Dy4VFe3Sn7 (Pmm2)

The starting structure is that of La4Ni3Sn8 (Pmm2), with La replaced by Dy, the Sn on one of its sites replaced by V, and Ni replaced by Fe.

VASP relaxed the atoms and the lattice in PBE, with PBE PAW potentials (V_pv, Fe_pv, Sn_d, Dy_3), a 520 eV cutoff, Gaussian smearing of 0.1 eV and 6×6×2 k-points along the computed cell's own vectors. The spins are collinear and spin–orbit coupling is left out, so no moment has an orbital part. An atom's moment is the part within a sphere round it, so the atoms' moments needn't add up to the cell's. In a test, such moments on V to Ni lay typically 0.2 to 0.4 μB from measured ordered moments. In a test, a search of spin orders like the one below ended with antiparallel spins for three in four known antiferromagnets, and with parallel ones for seven in eight ferromagnets.

Computing times, on virtual CPUs of a shared Intel Xeon server
Method | k-points | Work | Runs | Total CPU time
PBE (VASP) | 6×6×2 | 1 cell of 15 atoms, relaxed | 9 | 20 h
A total includes any relaxation, mostly from another method's geometry, and further runs for band edges, spin states, other properties or references, whose cells and meshes can differ.

The 4f electrons of Dy are frozen in the core, as in Dy³⁺, so no computed moment includes theirs. By Hund's rules the free ion has 10 μB, from spin and orbit together, and a crystal's field can lower that. The PBE formation energy is against the pure elements, each relaxed by the same method, and has no fitted corrections. In a test on known compounds, such values lay typically 0.05 eV per atom from measured enthalpies, and over 0.18 in one case of ten. It doesn't show whether the crystal is stable against other compounds.

Property | Method and value
Net spin moment of the 15-atom cell, without the 4f electrons of Dy | PBE gives 0.71 μB
Formation energy | PBE gives −0.251 eV/atom
Volume | PBE gives 22.68 Å³ per atom

In PBE the state given has antiparallel spins that don't cancel, and no gap or one of under 0.1 eV. Its spins started with sizes of 2.5 μB on V and 3 μB on some of the Fe. The crystal was first relaxed from a start with parallel spins, and two other patterns of signs were then tried at that geometry. The lower lay 2 meV per atom of Fe or V below the first state, so it was relaxed in its turn and is the one given. The first had antiparallel spins that don't cancel, with a net moment of 2.53 μB for this cell. So small a difference leaves the true order open. The relaxation kept the symmetry of the atoms and their starting spins. Any distortions of under 0.02 Å were then averaged out.

The crystal is orthorhombic (Pmm2). Its 15-atom cell in fractional coordinates:
a, b, c = 4.454, 4.515, 16.923 Å; α, β, γ = 90°, 90°, 90°
V 0 0 0.4546
Fe 0 0 0.3419
Fe 0 0.5 0.6898
Fe 0.5 0.5 0.1818
Sn 0.5 0 0.9187
Sn 0 0.5 0.5409
Sn 0.5 0.5 0.037
Sn 0 0 0.7542
Sn 0.5 0 0.2566
Sn 0.5 0.5 0.7566
Sn 0 0.5 0.2572
Dy 0.5 0 0.6019
Dy 0 0 0.1058
Dy 0 0.5 0.8913
Dy 0.5 0.5 0.3969

Spin moments in μB, without the 4f electrons of Dy, in the same order of atoms:
PBE: 0.28 −0.07 1.38 −1.01 0.00 −0.01 0.02 −0.02 0.02 −0.02 0.03 −0.03 0.06 −0.03 0.03